Relaxed structures: AgHg2AlSe4

In AgHg2AlSe4, one Hg atom in 8 was replaced by Zn, Ga or In. All runs used one cell of 32 atoms, in which the atoms and the lattice relaxed.

Zn substituting for Hg in AgHg2AlSe4 (I-42m), 1 in 8, relaxed in r2SCAN:
{"group": "I-4", "cell": {"a": 8.572, "c": 23.116}, "sites": [["Ag", "8g", 0.2407, 0.7547, 0.1225], ["Al", "8g", 0.2454, 0.7522, 0.8764], ["Hg", "2b", 0, 0, 0.5], ["Hg", "2c", 0, 0.5, 0.25], ["Hg", "2d", 0, 0.5, 0.75], ["Hg", "4e", 0, 0, 0.2552], ["Hg", "4f", 0, 0.5, 0.0005], ["Se", "8g", 0.0153, 0.2505, 0.5684], ["Se", "8g", 0.0171, 0.7539, 0.8165], ["Se", "8g", 0.0171, 0.7448, 0.3211], ["Se", "8g", 0.0214, 0.235, 0.0619], ["Zn", "2a", 0, 0, 0]]}

Zn substituting for Hg in AgHg2AlSe4 (I-42m), 1 in 8, relaxed in PBEsol:
{"group": "I-4", "cell": {"a": 8.468, "c": 23.153}, "sites": [["Ag", "8g", 0.2407, 0.7547, 0.1226], ["Al", "8g", 0.246, 0.7521, 0.8763], ["Hg", "2b", 0, 0, 0.5], ["Hg", "2c", 0, 0.5, 0.25], ["Hg", "2d", 0, 0.5, 0.75], ["Hg", "4e", 0, 0, 0.2547], ["Hg", "4f", 0, 0.5, 0.0002], ["Se", "8g", 0.0117, 0.2501, 0.5684], ["Se", "8g", 0.0132, 0.7451, 0.3209], ["Se", "8g", 0.0136, 0.7538, 0.8166], ["Se", "8g", 0.0179, 0.2358, 0.062], ["Zn", "2a", 0, 0, 0]]}

Ga substituting for Hg in AgHg2AlSe4 (I-42m), 1 in 8, relaxed in r2SCAN:
{"group": "I-4", "cell": {"a": 8.623, "c": 23.109}, "sites": [["Ag", "8g", 0.2432, 0.7563, 0.1235], ["Al", "8g", 0.2417, 0.7516, 0.8756], ["Ga", "2a", 0, 0, 0], ["Hg", "2b", 0, 0, 0.5], ["Hg", "2c", 0, 0.5, 0.25], ["Hg", "2d", 0, 0.5, 0.75], ["Hg", "4e", 0, 0, 0.2587], ["Hg", "4f", 0, 0.5, 0.5032], ["Se", "8g", 0.0165, 0.7561, 0.8155], ["Se", "8g", 0.0166, 0.2486, 0.5691], ["Se", "8g", 0.0186, 0.7409, 0.3229], ["Se", "8g", 0.0198, 0.2332, 0.0614]]}

Ga substituting for Hg in AgHg2AlSe4 (I-42m), 1 in 8, relaxed in PBEsol:
{"group": "I-4", "cell": {"a": 8.505, "c": 23.197}, "sites": [["Ag", "8g", 0.2426, 0.7569, 0.1231], ["Al", "8g", 0.2433, 0.751, 0.8753], ["Ga", "2a", 0, 0, 0], ["Hg", "2b", 0, 0, 0.5], ["Hg", "2c", 0, 0.5, 0.25], ["Hg", "2d", 0, 0.5, 0.75], ["Hg", "4e", 0, 0, 0.2576], ["Hg", "4f", 0, 0.5, 0.5032], ["Se", "8g", 0.0127, 0.2482, 0.5691], ["Se", "8g", 0.0134, 0.7558, 0.8156], ["Se", "8g", 0.0136, 0.7419, 0.3223], ["Se", "8g", 0.0166, 0.2362, 0.0619]]}

In substituting for Hg in AgHg2AlSe4 (I-42m), 1 in 8, relaxed in r2SCAN:
{"group": "I-4", "cell": {"a": 8.654, "c": 23.302}, "sites": [["Ag", "8g", 0.2472, 0.2481, 0.875], ["Al", "8g", 0.2474, 0.7491, 0.8742], ["Hg", "2b", 0, 0, 0.5], ["Hg", "2c", 0, 0.5, 0.25], ["Hg", "2d", 0, 0.5, 0.75], ["Hg", "4e", 0, 0, 0.2534], ["Hg", "4f", 0, 0.5, 0.5048], ["In", "2a", 0, 0, 0], ["Se", "8g", 0.0176, 0.2475, 0.569], ["Se", "8g", 0.0176, 0.7524, 0.817], ["Se", "8g", 0.0176, 0.7462, 0.3197], ["Se", "8g", 0.0194, 0.2483, 0.0659]]}

In substituting for Hg in AgHg2AlSe4 (I-42m), 1 in 8, relaxed in PBEsol:
{"group": "I-4", "cell": {"a": 8.538, "c": 23.366}, "sites": [["Ag", "8g", 0.2466, 0.2479, 0.8753], ["Al", "8g", 0.2481, 0.7486, 0.874], ["Hg", "2b", 0, 0, 0.5], ["Hg", "2c", 0, 0.5, 0.25], ["Hg", "2d", 0, 0.5, 0.75], ["Hg", "4e", 0, 0, 0.253], ["Hg", "4f", 0, 0.5, 0.5042], ["In", "2a", 0, 0, 0], ["Se", "8g", 0.0131, 0.7467, 0.3194], ["Se", "8g", 0.0138, 0.2474, 0.5689], ["Se", "8g", 0.0141, 0.7523, 0.8169], ["Se", "8g", 0.0159, 0.2501, 0.0664]]}
